Tetragonal Hf3NbC2N2 from first principles

Hf3NbC2N2 was built from Hf3ZrC2N2 (P4/mmm; itself made from HfN by substitution) by replacing Zr by Nb.

How was it computed?
r2SCAN: meta-GGA DFT, gave the structure
PBEsol: plane-wave DFT, relaxed for itself

Computing times, on virtual CPUs of a shared Intel Xeon server
Method | k-points | One run
r2SCAN | 13×13×5 | 1.9 min on 1 CPU
PBEsol | 13×13×5 | 67 s on 1 CPU
r2SCAN+SOC | 13×13×5 | 2.4 min on 2 CPUs
HSE06 | 11×11×4 | 56 s on 8 CPUs
PBEsol+DMFT (w2dynamics) | 14×14×6 | not given
One run is the wall time to compute the 8-atom cell from scratch, at fixed geometry with those k-points, plus any analysis of its bands, orbitals and charges, which differs between methods. DMFT's k-points and times are for primitive cells, which can have fewer atoms, and one run covers its bands and all the iterations of its loop.

The formation energy's elemental references include diamond-cubic C. The resistivity is only the part that phonons cause in a perfect, ordered crystal, by the Boltzmann equation with harmonic phonons and no thermal expansion. In tests, half of 74 compounds measured 1.1 to 2 times r2SCAN's value, or 1.2 to 2.1 times PBEsol's, in part from their defects. A quarter measured more, carbides often several times as much, and a few about a third less than was computed. Spin-orbit coupling is left out, and can matter with Hf: in tests with Ta, W, Re, Ir and Pt, leaving it out put the resistivity 4 to 36% low. The mean over directions is the inverse of the mean conductivity, and is near a polycrystal's value.

Where are the atoms?
The crystal is tetragonal (P4/mmm). Its primitive cell in POSCAR format:
Hf3NbC2N2
1.0
3.2086 0 0
0 3.2086 0
0 0 9.1331
C N Nb Hf
2 2 1 3
Direct
0 0 0.5
0 0 0
0.5 0.5 0.7489
0.5 0.5 0.2511
0.5 0.5 0
0 0 0.2451
0.5 0.5 0.5
0 0 0.7549

What is known of its stability?
At 0 K, r2SCAN finds an imaginary vibration in a supercell of 256 atoms, which may only come from too few k-points, though PBEsol finds no imaginary vibration in a supercell of 256 atoms.

What does the calculation predict?
Property | r2SCAN | PBEsol
Formation energy (eV/atom) | −1.428 | −1.365
Volume per atom (Å³) | 11.75 | 11.53
Resistivity from phonons at 300 K (mean over directions), in μΩ cm | n/a | 24.2
Bulk modulus (GPa) | n/a | 281

It has no band gap in r2SCAN, and the states at the Fermi level are mainly Hf d and Nb d. It has none in HSE06 either. Dynamical mean-field theory (PBEsol+DMFT in w2dynamics; U = 3.1 eV and J = 0.48 eV on Nb d; a static U of 6 eV on N p) describes the paramagnet at 600 K. Such results depend on U and J, and some true Mott insulators stay metals. The paramagnet is a Fermi liquid. It has a mass enhancement of 1.0 and no large unscreened d moment.